Relaxed structures: ZnCdHg4S2Se4

In ZnCdHg4S2Se4, every Cd atom was replaced by Be, Mg, Sn or Pb. Each began in the structure of ZnCdHg4S2Se4, and the atoms and the lattice relaxed within its symmetry.

ZnCdHg4S2Se4 (Cm), relaxed in HSE06 (VASP):
{"group": "Cm", "cell": {"a": 7.342, "b": 12.763, "c": 6.932, "beta": 90.12}, "sites": [["Cd", "2a", 0.3507, 0, 0.0179], ["Hg", "4b", 0.1729, 0.1626, 0.4991], ["Hg", "4b", 0.3246, 0.341, 0.0017], ["S", "2a", 0.1615, 0.5, 0.8561], ["S", "2a", 0.356, 0, 0.3871], ["Se", "4b", 0.1689, 0.1641, 0.8853], ["Se", "4b", 0.3221, 0.3444, 0.3875], ["Zn", "2a", 0.1547, 0.5, 0.5152]]}

BeZnHg4S2Se4 (Cm), relaxed in PBEsol (VASP):
{"group": "Cm", "cell": {"a": 7.067, "b": 12.321, "c": 6.635, "beta": 90.26}, "sites": [["Be", "2a", 0.3536, 0, 0.9876], ["Hg", "4b", 0.1806, 0.1543, 0.499], ["Hg", "4b", 0.323, 0.3411, 0.0021], ["S", "2a", 0.1196, 0.5, 0.1309], ["S", "2a", 0.3605, 0, 0.6679], ["Se", "4b", 0.1898, 0.1452, 0.1005], ["Se", "4b", 0.3206, 0.345, 0.6017], ["Zn", "2a", 0.1384, 0.5, 0.4835]]}

BeZnHg4S2Se4 (Cm), relaxed in r2SCAN (VASP):
{"group": "Cm", "cell": {"a": 7.116, "b": 12.432, "c": 6.679, "beta": 90.29}, "sites": [["Be", "2a", 0.3541, 0, 0.9878], ["Hg", "4b", 0.18, 0.1543, 0.4992], ["Hg", "4b", 0.3234, 0.3409, 0.0021], ["S", "2a", 0.1195, 0.5, 0.1316], ["S", "2a", 0.361, 0, 0.6681], ["Se", "4b", 0.1905, 0.1452, 0.1003], ["Se", "4b", 0.3195, 0.3452, 0.6012], ["Zn", "2a", 0.1385, 0.5, 0.4838]]}

MgZnHg4S2Se4 (Cm), relaxed in PBEsol (VASP):
{"group": "Cm", "cell": {"a": 7.243, "b": 12.586, "c": 6.847, "beta": 90.01}, "sites": [["Hg", "4b", 0.1752, 0.1613, 0.5008], ["Hg", "4b", 0.3215, 0.3407, 0.0003], ["Mg", "2a", 0.353, 0, 0.9796], ["S", "2a", 0.1521, 0.5, 0.1436], ["S", "2a", 0.3601, 0, 0.6212], ["Se", "4b", 0.1714, 0.1597, 0.1119], ["Se", "4b", 0.3225, 0.3452, 0.6113], ["Zn", "2a", 0.1536, 0.5, 0.4834]]}

MgZnHg4S2Se4 (Cm), relaxed in r2SCAN (VASP):
{"group": "Cm", "cell": {"a": 7.289, "b": 12.678, "c": 6.883, "beta": 90.01}, "sites": [["Hg", "4b", 0.1752, 0.1614, 0.5008], ["Hg", "4b", 0.3225, 0.3409, 0.0003], ["Mg", "2a", 0.3525, 0, 0.981], ["S", "2a", 0.15, 0.5, 0.1436], ["S", "2a", 0.3604, 0, 0.6245], ["Se", "4b", 0.1732, 0.1591, 0.1108], ["Se", "4b", 0.3217, 0.3457, 0.6102], ["Zn", "2a", 0.1519, 0.5, 0.4833]]}

ZnSnHg4S2Se4 (Cm), relaxed in PBEsol (VASP):
{"group": "Cm", "cell": {"a": 7.226, "b": 12.521, "c": 7.181, "beta": 96.0}, "sites": [["Hg", "4b", 0.1499, 0.1623, 0.5108], ["Hg", "4b", 0.3389, 0.3412, 0.0049], ["S", "2a", 0.1962, 0.5, 0.8185], ["S", "2a", 0.3252, 0, 0.4154], ["Se", "4b", 0.178, 0.159, 0.8871], ["Se", "4b", 0.2939, 0.3413, 0.3718], ["Sn", "2a", 0.41, 0, 0.0436], ["Zn", "2a", 0.1472, 0.5, 0.4966]]}

ZnSnHg4S2Se4 (Cm), relaxed in r2SCAN (VASP):
{"group": "Cm", "cell": {"a": 7.294, "b": 12.593, "c": 7.254, "beta": 95.72}, "sites": [["Hg", "4b", 0.1598, 0.1575, 0.9934], ["Hg", "4b", 0.3511, 0.3389, 0.4898], ["S", "2a", 0.1716, 0.5, 0.5831], ["S", "2a", 0.3057, 0, 0.1821], ["Se", "4b", 0.205, 0.1587, 0.6278], ["Se", "4b", 0.3222, 0.3401, 0.1133], ["Sn", "2a", 0.0955, 0.5, 0.9608], ["Zn", "2a", 0.3509, 0, 0.5022]]}

ZnPbHg4S2Se4 (Cm), relaxed in PBEsol (VASP):
{"group": "Cm", "cell": {"a": 7.351, "b": 12.657, "c": 7.152, "beta": 91.95}, "sites": [["Hg", "4b", 0.175, 0.1609, 0.9933], ["Hg", "4b", 0.3366, 0.3343, 0.499], ["Pb", "2a", 0.1254, 0.5, 0.9733], ["S", "2a", 0.1527, 0.5, 0.5681], ["S", "2a", 0.3008, 0, 0.1682], ["Se", "4b", 0.186, 0.1557, 0.6219], ["Se", "4b", 0.3415, 0.3311, 0.1245], ["Zn", "2a", 0.3429, 0, 0.4895]]}

ZnPbHg4S2Se4 (Cm), relaxed in r2SCAN (VASP):
{"group": "Cm", "cell": {"a": 7.394, "b": 12.749, "c": 7.218, "beta": 92.4}, "sites": [["Hg", "4b", 0.1704, 0.1605, 0.9934], ["Hg", "4b", 0.3403, 0.3347, 0.4993], ["Pb", "2a", 0.1219, 0.5, 0.9724], ["S", "2a", 0.1551, 0.5, 0.5671], ["S", "2a", 0.2993, 0, 0.1698], ["Se", "4b", 0.1906, 0.1555, 0.6229], ["Se", "4b", 0.3379, 0.3313, 0.1239], ["Zn", "2a", 0.345, 0, 0.4886]]}

MgZnHg4S2Se4 (Cm), held on the lattice of ZnCdHg4S2Se4, relaxed in HSE06 (VASP):
{"group": "Cm", "cell": {"a": 7.343, "b": 12.762, "c": 6.932, "beta": 90.12}, "sites": [["Hg", "4b", 0.174, 0.1614, 0.4998], ["Hg", "4b", 0.3241, 0.3404, 0.9996], ["Mg", "2a", 0.3521, 0, 0.0185], ["S", "2a", 0.1519, 0.5, 0.8596], ["S", "2a", 0.3572, 0, 0.3766], ["Se", "4b", 0.1727, 0.1598, 0.8882], ["Se", "4b", 0.3223, 0.3444, 0.3886], ["Zn", "2a", 0.1526, 0.5, 0.5163]]}

MgZnHg4S2Se4 (Cm), held on the lattice of ZnCdHg4S2Se4, relaxed in PBEsol (VASP):
{"group": "Cm", "cell": {"a": 7.289, "b": 12.644, "c": 6.883, "beta": 90.11}, "sites": [["Hg", "4b", 0.1748, 0.1614, 0.4993], ["Hg", "4b", 0.3222, 0.3407, 0.9997], ["Mg", "2a", 0.3533, 0, 0.0201], ["S", "2a", 0.1524, 0.5, 0.8566], ["S", "2a", 0.3598, 0, 0.3791], ["Se", "4b", 0.1711, 0.1599, 0.8879], ["Se", "4b", 0.3225, 0.3452, 0.3886], ["Zn", "2a", 0.1533, 0.5, 0.5166]]}

MgZnHg4S2Se4 (Cm), held on the lattice of ZnCdHg4S2Se4, relaxed in r2SCAN (VASP):
{"group": "Cm", "cell": {"a": 7.337, "b": 12.753, "c": 6.931, "beta": 90.14}, "sites": [["Hg", "4b", 0.175, 0.1613, 0.4997], ["Hg", "4b", 0.3229, 0.3409, 0.9998], ["Mg", "2a", 0.3528, 0, 0.0187], ["S", "2a", 0.1501, 0.5, 0.8563], ["S", "2a", 0.3603, 0, 0.3756], ["Se", "4b", 0.1728, 0.1592, 0.8891], ["Se", "4b", 0.3216, 0.3455, 0.3896], ["Zn", "2a", 0.1524, 0.5, 0.5163]]}
